Relaxed structures: Ti3Pd4

One point defect at a time was put into Ti3Pd4: Ti vacancy; Ti-on-Pd antisite (14-fold site). The perfect cell has 28 atoms. Its lattice was held, and the atoms relaxed.

A neutral Ti vacancy in Ti3Pd4 (R-3), 28-atom cell, relaxed in r2SCAN:
27
Lattice="5.909 3.4115 -3.5956 -5.909 3.4115 -3.5956 0 6.8231 3.5956" pbc="T T T"
Pd 0.033 6.844 -4.766
Pd -2.584 6.241 -3.45
Pd 1.842 4.822 -3.43
Pd 0.736 9.392 -3.436
Ti 2.499 7.383 -2.756
Ti -1.749 8.696 -2.772
Ti -0.765 4.402 -2.746
Ti 3.724 3.121 -2.535
Ti -5.097 5.608 -2.535
Ti 1.44 11.757 -2.443
Pd 0.022 6.802 -2.093
Pd 4.075 5.639 -1.757
Pd -4.216 7.923 -1.758
Pd -1.013 11.081 -1.833
Pd 1.158 2.539 -1.718
Pd -3.135 4.016 -1.678
Pd 2.885 9.701 -1.54
Ti -1.473 1.634 -1.368
Ti 5.058 8.159 -1.01
Ti 1.613 4.952 -0.777
Ti 0.455 8.933 -0.587
Ti -2.25 6.566 -0.499
Pd -5.208 10.301 -0.337
Pd -2.329 9.271 -0.214
Pd -0.779 3.939 -0.118
Pd 2.663 7.448 0.064
Pd 0.043 6.585 0.686

A neutral Ti vacancy in Ti3Pd4 (R-3), 28-atom cell, relaxed in PBEsol:
27
Lattice="5.8674 3.3875 -3.57 -5.8674 3.3875 -3.57 0 6.7751 3.57" pbc="T T T"
Pd 0.031 6.798 -4.715
Pd 1.834 4.824 -3.411
Pd -2.564 6.16 -3.413
Pd 0.72 9.321 -3.415
Ti -1.738 8.612 -2.763
Ti -0.741 4.339 -2.742
Ti 2.474 7.354 -2.719
Ti 3.708 3.115 -2.517
Ti -5.066 5.565 -2.522
Ti 1.439 11.67 -2.428
Pd 0.015 6.724 -2.053
Pd 4.072 5.618 -1.754
Pd -4.203 7.864 -1.757
Pd -1.006 11.019 -1.835
Pd 1.165 2.509 -1.709
Pd -3.116 3.956 -1.656
Pd 2.844 9.638 -1.511
Ti -1.454 1.612 -1.378
Ti 5.018 8.132 -0.995
Ti 1.631 4.915 -0.772
Ti 0.404 8.868 -0.591
Ti -2.244 6.51 -0.496
Pd -2.343 9.231 -0.252
Pd -5.133 10.234 -0.331
Pd -0.767 3.94 -0.124
Pd 2.63 7.396 0.098
Pd 0.048 6.537 0.694

A neutral Ti vacancy in Ti3Pd4 (R-3), 28-atom cell, relaxed in r2SCAN+SOC:
27
Lattice="5.9095 3.4118 -3.5952 -5.9095 3.4118 -3.5952 0 6.8237 3.5952" pbc="T T T"
Pd 0.035 6.841 -4.765
Pd -2.584 6.243 -3.451
Pd 1.847 4.824 -3.43
Pd 0.732 9.392 -3.44
Ti 2.499 7.384 -2.751
Ti -1.752 8.697 -2.765
Ti -0.763 4.406 -2.745
Ti 3.726 3.121 -2.54
Ti -5.097 5.606 -2.538
Ti 1.439 11.757 -2.443
Pd 0.021 6.805 -2.092
Pd 4.078 5.637 -1.753
Pd -4.215 7.921 -1.757
Pd -1.017 11.082 -1.831
Pd 1.158 2.54 -1.717
Pd -3.135 4.018 -1.675
Pd 2.883 9.703 -1.54
Ti -1.473 1.636 -1.37
Ti 5.058 8.157 -1.012
Ti 1.615 4.953 -0.778
Ti 0.454 8.938 -0.588
Ti -2.252 6.562 -0.497
Pd -5.21 10.299 -0.34
Pd -2.332 9.276 -0.213
Pd -0.779 3.938 -0.117
Pd 2.663 7.448 0.062
Pd 0.046 6.584 0.685

A neutral Ti-on-Pd antisite (14-fold site) in Ti3Pd4 (R-3), 28-atom cell, relaxed in r2SCAN:
28
Lattice="5.909 3.4115 -3.5956 -5.909 3.4115 -3.5956 0 6.8231 3.5956" pbc="T T T"
Ti -0.016 6.829 -4.479
Pd 0.935 9.557 -3.474
Pd 1.742 4.665 -3.354
Pd -2.647 6.245 -3.432
Ti -0.834 4.317 -2.891
Ti 2.346 7.314 -2.851
Ti -1.47 8.591 -2.927
Ti 3.531 2.932 -2.513
Ti -5.105 5.928 -2.473
Ti 1.438 11.89 -2.436
Pd 4.136 5.581 -2.01
Pd -3.292 4 -1.933
Pd -0.026 6.48 -1.857
Pd -0.967 10.925 -1.89
Pd -4.032 8.14 -1.656
Pd 0.926 2.608 -1.583
Pd 3.014 9.747 -1.594
Ti -1.733 1.863 -1.106
Ti 5.132 8.135 -1.1
Ti -3.546 10.674 -1.14
Ti 1.702 4.971 -0.663
Ti 0.746 8.934 -0.669
Ti -2.395 6.394 -0.628
Pd -0.957 4.226 -0.186
Pd 2.864 7.322 -0.174
Pd -1.908 8.928 -0.112
Pd -0.006 0.354 0.089
Pd -0.016 6.828 0.914

A neutral Ti-on-Pd antisite (14-fold site) in Ti3Pd4 (R-3), 28-atom cell, relaxed in PBEsol:
28
Lattice="5.8674 3.3875 -3.57 -5.8674 3.3875 -3.57 0 6.7751 3.57" pbc="T T T"
Ti -0.016 6.781 -4.447
Pd -2.629 6.2 -3.404
Pd 0.913 9.478 -3.448
Pd 1.729 4.637 -3.339
Ti -0.818 4.284 -2.871
Ti -1.477 8.525 -2.89
Ti 2.306 7.256 -2.834
Ti 3.53 2.918 -2.494
Ti -5.078 5.887 -2.454
Ti 1.444 11.812 -2.434
Pd 4.108 5.538 -1.986
Pd -3.267 3.971 -1.924
Pd -0.949 10.86 -1.875
Pd -0.047 6.439 -1.823
Pd 0.915 2.585 -1.579
Pd -4.013 8.096 -1.638
Pd 3.003 9.682 -1.592
Ti -1.721 1.854 -1.098
Ti 5.095 8.076 -1.079
Ti -3.503 10.614 -1.137
Ti 1.692 4.932 -0.656
Ti 0.741 8.873 -0.678
Ti -2.397 6.332 -0.62
Pd -0.944 4.201 -0.175
Pd 2.833 7.269 -0.166
Pd -1.887 8.851 -0.118
Pd 0.016 0.347 0.068
Pd -0.016 6.781 0.907

A neutral Ti-on-Pd antisite (14-fold site) in Ti3Pd4 (R-3), 28-atom cell, relaxed in r2SCAN+SOC:
28
Lattice="5.9095 3.4118 -3.5952 -5.9095 3.4118 -3.5952 0 6.8237 3.5952" pbc="T T T"
Ti -0.016 6.83 -4.479
Pd 0.933 9.555 -3.472
Pd 1.742 4.667 -3.355
Pd -2.648 6.247 -3.43
Ti -0.834 4.317 -2.89
Ti 2.345 7.313 -2.851
Ti -1.474 8.594 -2.925
Ti 3.533 2.934 -2.513
Ti -5.107 5.929 -2.473
Ti 1.443 11.889 -2.438
Pd 4.136 5.58 -2.009
Pd -3.292 3.999 -1.934
Pd -0.031 6.483 -1.857
Pd -0.965 10.928 -1.89
Pd -4.033 8.141 -1.655
Pd 0.927 2.609 -1.582
Pd 3.015 9.748 -1.595
Ti -1.731 1.861 -1.105
Ti 5.133 8.135 -1.099
Ti -3.544 10.677 -1.14
Ti 1.7 4.973 -0.662
Ti 0.746 8.935 -0.669
Ti -2.397 6.393 -0.629
Pd -0.958 4.226 -0.185
Pd 2.863 7.323 -0.174
Pd -1.907 8.929 -0.114
Pd -0.001 0.352 0.089
Pd -0.016 6.829 0.914
